Relaxed structures: SrAg2GaS4

In SrAg2GaS4, every Sr atom was replaced by Ca or Ba. Each began in the structure of SrAg2GaS4, and the atoms and the lattice relaxed within its symmetry.

SrAg2GaS4 (I-42m), relaxed in vdW-DF3-opt2 (Quantum ESPRESSO):
{"group": "I-42m", "cell": {"a": 6.813, "c": 7.384}, "sites": [["Ag", "4d", 0, 0.5, 0.25], ["Ga", "2b", 0, 0, 0.5], ["S", "8i", 0.1973, 0.1973, 0.3255], ["Sr", "2a", 0, 0, 0]]}

CaAg2GaS4 (I-42m), relaxed in vdW-DF3-opt2 (Quantum ESPRESSO):
{"group": "I-42m", "cell": {"a": 6.861, "c": 7.0}, "sites": [["Ag", "4d", 0, 0.5, 0.25], ["Ca", "2a", 0, 0, 0], ["Ga", "2b", 0, 0, 0.5], ["S", "8i", 0.1922, 0.1922, 0.307]]}

BaAg2GaS4 (I-42m), relaxed in PBEsol (our DFT code):
{"group": "I-42m", "cell": {"a": 6.741, "c": 7.767}, "sites": [["Ag", "4d", 0, 0.5, 0.25], ["Ba", "2a", 0, 0, 0], ["Ga", "2b", 0, 0, 0.5], ["S", "8i", 0.1966, 0.1966, 0.3324]]}

BaAg2GaS4 (I-42m), relaxed in vdW-DF3-opt2 (Quantum ESPRESSO):
{"group": "I-42m", "cell": {"a": 6.825, "c": 7.783}, "sites": [["Ag", "4d", 0, 0.5, 0.25], ["Ba", "2a", 0, 0, 0], ["Ga", "2b", 0, 0, 0.5], ["S", "8i", 0.1963, 0.1963, 0.3335]]}

CaAg2GaS4 (I-42m), held on the lattice of SrAg2GaS4, relaxed in r2SCAN (our DFT code):
{"group": "I-42m", "cell": {"a": 6.811, "c": 7.504}, "sites": [["Ag", "4d", 0, 0.5, 0.25], ["Ca", "2a", 0, 0, 0], ["Ga", "2b", 0, 0, 0.5], ["S", "8i", 0.1906, 0.1906, 0.3169]]}

CaAg2GaS4 (I-42m), held on the lattice of SrAg2GaS4, relaxed in PBEsol (our DFT code):
{"group": "I-42m", "cell": {"a": 6.733, "c": 7.39}, "sites": [["Ag", "4d", 0, 0.5, 0.25], ["Ca", "2a", 0, 0, 0], ["Ga", "2b", 0, 0, 0.5], ["S", "8i", 0.193, 0.193, 0.3144]]}

CaAg2GaS4 (I-42m), held on the lattice of SrAg2GaS4, relaxed in vdW-DF3-opt2 (Quantum ESPRESSO):
{"group": "I-42m", "cell": {"a": 6.813, "c": 7.384}, "sites": [["Ag", "4d", 0, 0.5, 0.25], ["Ca", "2a", 0, 0, 0], ["Ga", "2b", 0, 0, 0.5], ["S", "8i", 0.1917, 0.1917, 0.3122]]}
